Computed properties of Co3AgCuIn (P3m1)

Co3AgCuIn was built from Ni3AgCuIn (P3m1; itself made from Ni2In by substitution) by replacing Ni by Co.

How was it computed?
VASP relaxed the cell in PBEsol, with PBE PAW potentials (Co, Cu, Ag, In_d), a 500 eV cutoff, Gaussian smearing of 0.1 eV. A copy was also relaxed with the machine-learned potential MACE-MPA-0.

Computing times, on virtual CPUs of a shared server
Method | k-points | One run
PBEsol (VASP) | 10×10×7 | 3.4 min on 2 CPUs
MACE-MPA-0 | n/a | under 1 s on 1 CPU
One run is the wall time to compute the 6-atom cell from scratch, at fixed geometry with those k-points, plus any analysis of its bands, orbitals and charges, which differs between methods.

A machine-learned potential finds that this structure, once disturbed, distorts and gains at least 58 meV per atom. The density of states is a broadened average over interpolated bands, and can be 20% or more from the value at the Fermi level itself. The spins were started parallel, and another order may lie lower.

Where are the atoms?
Trigonal, P3m1 (No. 156), with a = 4.183 Å, c = 5.175 Å
Co 1a (0, 0, 0.496), 1c (2/3, 1/3, 0.850), 1b (1/3, 2/3, 0.153)
Cu 1a (0, 0, 0.005)
Ag 1c (2/3, 1/3, 0.331)
In 1b (1/3, 2/3, 0.665)

What is known of its stability?
At 0 K, MACE-MPA-0 finds almost no stiffness against one strain. In PBEsol it is unstable against its elements.

What does the calculation predict?
Property | PBEsol | MACE-MPA-0
Formation energy (eV/atom) | 0.355 | 0.365
Spin moment per atom (μB) | 0.59 | n/a
Volume per atom (Å³) | 13.07 | 13.90
Density of states at E_F (states/eV per atom) | 1.44 | n/a

It has no band gap in PBEsol, and the states at the Fermi level are mainly Co d.